Relaxed structures: Sn4S7Se

One point defect at a time was put into Sn4S7Se: Sn vacancy (site 3 of 4); Sn interstitial. The perfect cell has 24 atoms. Its lattice was held, and the atoms relaxed.

Sn4S7Se (Pm), relaxed in r2SCAN+D3(BJ) (VASP):
{"group": "Pm", "cell": {"a": 6.37, "b": 3.681, "c": 11.979, "beta": 90.01}, "sites": [["S", "1a", 0.3334, 0, 0.7488], ["S", "1a", 0.6657, 0, 0.2553], ["S", "1a", 0.9994, 0, 0.4982], ["S", "1b", 0.1674, 0.5, 0.2558], ["S", "1b", 0.4994, 0.5, 0.9922], ["S", "1b", 0.5005, 0.5, 0.4986], ["S", "1b", 0.8336, 0.5, 0.7495], ["Se", "1a", 0.0006, 0, 0.0057], ["Sn", "1a", 0.3334, 0, 0.3775], ["Sn", "1a", 0.6652, 0, 0.8712], ["Sn", "1b", 0.1684, 0.5, 0.8706], ["Sn", "1b", 0.8332, 0.5, 0.3766]]}

A neutral Sn vacancy (site 3 of 4) in Sn4S7Se (Pm), 24-atom cell, relaxed in r2SCAN+D3(BJ) (VASP):
23
Lattice="-6.3702 -3.6808 0.0005 6.3702 -3.6808 -0.0005 -0.0012 3.6808 11.979" pbc="T T T"
S 2.683 -5.515 0.082
S 2.683 -1.846 0.082
Sn -1.581 -5.52 1.528
Sn -4.746 -3.681 1.521
Sn 1.624 -3.681 1.52
Sn -1.581 -1.841 1.528
S 0.548 -5.516 2.969
S -2.64 -3.681 3.009
S 3.762 -3.681 2.997
S 0.548 -1.846 2.969
S 1.297 -3.681 5.843
S 0.539 0 5.992
S -2.157 -2.199 6.569
S 4.213 -1.482 6.568
Sn -4.752 -1.84 7.488
Sn 1.618 -1.84 7.487
Sn -1.57 0 7.49
S -0.985 -2.204 8.4
S 5.385 -1.477 8.4
S -3.677 0 8.991
S 1.943 0 9.134
Se -0.538 0 11.876
Se 5.865 0 11.865

A neutral Sn vacancy (site 3 of 4) in Sn4S7Se (Pm), 24-atom cell, relaxed in PBE+D3(BJ) (VASP):
23
Lattice="-6.384 -3.6888 0.0002 6.384 -3.6888 -0.0002 -0.0007 3.6888 11.6993" pbc="T T T"
S 2.697 -5.525 0.028
S 2.697 -1.852 0.028
Sn -1.577 -5.532 1.494
Sn -4.75 -3.689 1.483
Sn 1.634 -3.689 1.482
Sn -1.577 -1.846 1.494
S 0.558 -5.525 2.95
S -2.644 -3.689 2.994
S 3.783 -3.689 2.979
S 0.558 -1.852 2.95
S 1.296 -3.689 5.655
S 0.523 0 5.807
S -2.161 -2.229 6.388
S 4.223 -1.46 6.388
Sn -4.776 -1.844 7.32
Sn 1.608 -1.845 7.319
Sn -1.589 0 7.303
S -1 -2.226 8.237
S 5.384 -1.463 8.237
S -3.68 0 8.831
S 1.948 0 8.978
Se -0.538 0 11.536
Se 5.888 0 11.524

A neutral Sn interstitial in Sn4S7Se (Pm), 24-atom cell, relaxed in r2SCAN+D3(BJ) (VASP):
25
Lattice="-6.3702 -3.6808 0.0005 6.3702 -3.6808 -0.0005 -0.0012 3.6808 11.979" pbc="T T T"
Se -1.153 -3.681 0.09
Se 5.164 -3.681 0.085
S 2.04 -5.504 0.247
S 2.04 -1.857 0.247
Sn -2.212 -5.492 1.757
Sn 0.953 -3.681 1.755
Sn -2.212 -1.87 1.757
Sn 0.959 0 1.882
S -0.105 -5.487 3.235
S -3.255 -3.681 3.222
S 3.1 -3.681 3.188
S -0.105 -1.874 3.235
S -2.168 -1.888 5.898
S 4.202 -1.793 5.897
S 1.12 0 5.893
S 1.076 -3.681 5.979
Sn -1.061 0 7.201
Sn -1.084 -3.681 7.391
Sn -4.236 -1.863 7.377
Sn 2.135 -1.818 7.377
S 0.015 -1.808 8.869
S -3.145 0 8.856
S 3.16 0 8.875
S 0.015 1.808 8.869
Sn -5.259 0 10.473

A neutral Sn interstitial in Sn4S7Se (Pm), 24-atom cell, relaxed in PBE+D3(BJ) (VASP):
25
Lattice="-6.384 -3.6888 0.0002 6.384 -3.6888 -0.0002 -0.0007 3.6888 11.6993" pbc="T T T"
Se -1.147 -3.689 0.019
Se 5.138 -3.689 0.013
S 2.066 -5.493 0.186
S 2.066 -1.885 0.186
Sn -2.202 -5.494 1.714
Sn 0.954 -3.689 1.716
Sn -2.202 -1.883 1.714
Sn 0.96 0 1.874
S 3.117 -3.689 3.149
S -0.11 -5.481 3.225
S -3.24 -3.689 3.202
S -0.11 -1.897 3.225
S -2.171 -1.892 5.712
S 4.212 -1.797 5.711
S 1.11 0 5.699
S 1.07 -3.689 5.802
Sn -1.067 0 7.006
Sn -1.094 -3.689 7.229
Sn -4.249 -1.869 7.208
Sn 2.135 -1.82 7.208
S -0.011 -1.787 8.7
S -3.122 0 8.686
S 3.161 0 8.727
S -0.011 1.787 8.7
Sn -5.263 0 10.251
